Relaxed structures: Sc2Zn2O5

In Sc2Zn2O5, every Sc atom was replaced by Ga or In. Each began in the structure of Sc2Zn2O5, and the atoms and the lattice relaxed within its symmetry.

Sc2Zn2O5 (P-3m1), relaxed in LDA (GPAW):
{"group": "P-3m1", "cell": {"a": 3.1, "c": 11.709}, "sites": [["O", "1a", 0, 0, 0], ["O", "2d", "1/3", "2/3", 0.1989], ["O", "2d", "1/3", "2/3", 0.6162], ["Sc", "2c", 0, 0, 0.3179], ["Zn", "2d", "1/3", "2/3", 0.9002]]}

Sc2Zn2O5 (P-3m1), relaxed in r2SCAN+rVV10 (VASP):
{"group": "P-3m1", "cell": {"a": 3.149, "c": 11.831}, "sites": [["O", "1a", 0, 0, 0], ["O", "2d", "1/3", "2/3", 0.2005], ["O", "2d", "1/3", "2/3", 0.6134], ["Sc", "2c", 0, 0, 0.3206], ["Zn", "2d", "1/3", "2/3", 0.8996]]}

Ga2Zn2O5 (P-3m1), relaxed in r2SCAN+rVV10 (VASP):
{"group": "P-3m1", "cell": {"a": 3.0, "c": 11.765}, "sites": [["Ga", "2c", 0, 0, 0.3284], ["O", "1a", 0, 0, 0], ["O", "2d", "1/3", "2/3", 0.2102], ["O", "2d", "1/3", "2/3", 0.6104], ["Zn", "2d", "1/3", "2/3", 0.8947]]}

In2Zn2O5 (P-3m1), relaxed in LDA (GPAW):
{"group": "P-3m1", "cell": {"a": 3.182, "c": 11.66}, "sites": [["In", "2c", 0, 0, 0.3219], ["O", "1a", 0, 0, 0], ["O", "2d", "1/3", "2/3", 0.1943], ["O", "2d", "1/3", "2/3", 0.6054], ["Zn", "2d", "1/3", "2/3", 0.9023]]}

In2Zn2O5 (P-3m1), held on the lattice of Sc2Zn2O5, relaxed in rev-vdW-DF2 (VASP):
{"group": "P-3m1", "cell": {"a": 3.163, "c": 11.997}, "sites": [["In", "2c", 0, 0, 0.3256], ["O", "1a", 0, 0, 0], ["O", "2d", "1/3", "2/3", 0.1981], ["O", "2d", "1/3", "2/3", 0.5979], ["Zn", "2d", "1/3", "2/3", 0.9004]]}

In2Zn2O5 (P-3m1), held on the lattice of Sc2Zn2O5, relaxed in r2SCAN+rVV10 (VASP):
{"group": "P-3m1", "cell": {"a": 3.149, "c": 11.833}, "sites": [["In", "2c", 0, 0, 0.3262], ["O", "1a", 0, 0, 0], ["O", "2d", "1/3", "2/3", 0.1982], ["O", "2d", "1/3", "2/3", 0.5981], ["Zn", "2d", "1/3", "2/3", 0.9004]]}
